Computed properties of H4NiNBr3 (P63)

This crystal was built from H4FeNBr3 (P63) by replacing Fe by Ni.

How was it computed?
The geometry is from r2SCAN (VASP, 520 eV cutoff) under symmetry constraints. Single-point runs followed with the hybrid HSE06 (VASP). Values from PBEsol (VASP) follow a separate relaxation.

Computing times, on virtual CPUs of a shared Intel Xeon server
Method | k-points | One run
r2SCAN (VASP) | 5×5×5 | not given
PBEsol (VASP) | 5×5×5 | not given
LAK (VASP) | 5×5×5 | not given
HSE06 (VASP) | 3×3×3 | not given
PBEsol+DMFT (w2dynamics) | 6×6×6 | 11 min on 8 CPUs
One run is the wall time to compute the 18-atom cell from scratch, at fixed geometry with those k-points, plus any analysis of its bands, orbitals and charges, which differs between methods. DMFT's k-points and times are for primitive cells, which can have fewer atoms, and one run covers its bands and all the iterations of its loop.

The formation energy's elemental references include the Br2 molecule. Bulk H4NiNBr3 was computed with parallel spins. At its relaxed geometry under PBEsol, one antiparallel start ends within 15 meV per magnetic atom, so the true order is left open.

Where are the atoms?
data_H4NiNBr3
_symmetry_space_group_name_H-M 'P63'
_symmetry_Int_Tables_number 173
_cell_length_a 7.349
_cell_length_b 7.349
_cell_length_c 6.274
_cell_angle_alpha 90
_cell_angle_beta 90
_cell_angle_gamma 120
loop_
_atom_site_label
_atom_site_fract_x
_atom_site_fract_y
_atom_site_fract_z
H1 0.6667 0.3333 0.3232
H2 0.3278 0.5304 0.0377
N1 0.6667 0.3333 0.4866
Ni1 0 0 0.2884
Br1 0.3143 0.1928 0.0401

What does the calculation predict?
Property | r2SCAN | HSE06 | PBEsol
Band gap (eV) | 1.81 | 3.36 | 0.72
Formation energy (eV/atom) | −0.678 | n/a | −0.598
Spin moment per atom (μB) | 0.22 | 0.22 | 0.22
Volume per atom (Å³) | 16.30 | n/a | 15.74

In r2SCAN the valence edge is mainly Br p and Ni d; the conduction edge is mainly Ni d. r2SCAN in the program GPAW has no result, as it didn't converge within the allowed steps. PBEsol in the program GPAW has no result, as it didn't converge within the allowed steps. Dynamical mean-field theory (PBEsol+DMFT in w2dynamics; U = 8.9 eV and J = 0.93 eV on Ni d; a static U of 3 eV on Br p and 6 eV on N p) describes the paramagnet at 600 K. Such results depend on U and J, and a gap is typically 0.6 eV off. The paramagnet is an insulator, whose states are 27% Ni d just below the gap and 89% just above. It has a gap of about 4.6 eV and unscreened d moments of up to 1.9 μB.

What is known of its stability?
At 0 K, the machine-learned potential PET-OMat-S finds it unstable against strain.